Relaxed structures: HfCoIn5

One point defect at a time was put into HfCoIn5: Hf-on-Co antisite; In vacancy (12-fold site); Co-on-In antisite (12-fold site). The perfect cell has 28 atoms. Its lattice was held, and the atoms relaxed.

A neutral Hf-on-Co antisite in HfCoIn5 (P4/mmm), 28-atom cell, relaxed in r2SCAN:
{"group": "I4/mmm", "cell": {"a": 8.932, "c": 14.524}, "sites": [["Co", "2b", 0, 0, 0.5], ["Co", "4c", 0, 0.5, 0], ["Hf", "2a", 0, 0, 0], ["Hf", "4d", 0, 0.5, 0.25], ["Hf", "4e", 0, 0, 0.248], ["In", "8f", 0.25, 0.25, 0.25], ["In", "16n", 0, 0.2487, 0.4007], ["In", "16n", 0, 0.2631, 0.1048]]}

A neutral Hf-on-Co antisite in HfCoIn5 (P4/mmm), 28-atom cell, relaxed in PBEsol:
{"group": "I4/mmm", "cell": {"a": 8.882, "c": 14.41}, "sites": [["Co", "2b", 0, 0, 0.5], ["Co", "4c", 0, 0.5, 0], ["Hf", "2a", 0, 0, 0], ["Hf", "4d", 0, 0.5, 0.25], ["Hf", "4e", 0, 0, 0.2461], ["In", "8f", 0.25, 0.25, 0.25], ["In", "16n", 0, 0.2483, 0.4002], ["In", "16n", 0, 0.2632, 0.1047]]}

A neutral In vacancy (12-fold site) in HfCoIn5 (P4/mmm), 28-atom cell, relaxed in r2SCAN:
{"group": "I4/mmm", "cell": {"a": 8.932, "c": 14.524}, "sites": [["Co", "8f", 0.25, 0.25, 0.25], ["Hf", "8h", 0.2406, 0.2406, 0.5], ["In", "2b", 0, 0, 0.5], ["In", "4c", 0, 0.5, 0], ["In", "16n", 0, 0.2378, 0.1422], ["In", "16n", 0, 0.2547, 0.3447]]}

A neutral In vacancy (12-fold site) in HfCoIn5 (P4/mmm), 28-atom cell, relaxed in PBEsol:
{"group": "I4/mmm", "cell": {"a": 8.882, "c": 14.41}, "sites": [["Co", "8f", 0.25, 0.25, 0.25], ["Hf", "8h", 0.2404, 0.2404, 0], ["In", "2a", 0, 0, 0], ["In", "4c", 0, 0.5, 0], ["In", "16n", 0, 0.2377, 0.3582], ["In", "16n", 0, 0.2546, 0.155]]}

A neutral Co-on-In antisite (12-fold site) in HfCoIn5 (P4/mmm), 28-atom cell, spin-polarized, relaxed in r2SCAN:
{"group": "I4/mmm", "cell": {"a": 8.932, "c": 14.524}, "sites": [["Co", "2a", 0, 0, 0], ["Co", "8f", 0.25, 0.25, 0.25], ["Hf", "8h", 0.2495, 0.2495, 0.5], ["In", "2b", 0, 0, 0.5], ["In", "4c", 0, 0.5, 0], ["In", "16n", 0, 0.2385, 0.144], ["In", "16n", 0, 0.254, 0.3466]]}

A neutral Co-on-In antisite (12-fold site) in HfCoIn5 (P4/mmm), 28-atom cell, spin-polarized, relaxed in PBEsol:
{"group": "I4/mmm", "cell": {"a": 8.882, "c": 14.41}, "sites": [["Co", "2b", 0, 0, 0.5], ["Co", "8f", 0.25, 0.25, 0.25], ["Hf", "8h", 0.2446, 0.2446, 0], ["In", "2a", 0, 0, 0], ["In", "4c", 0, 0.5, 0], ["In", "16n", 0, 0.2357, 0.3587], ["In", "16n", 0, 0.2548, 0.1546]]}
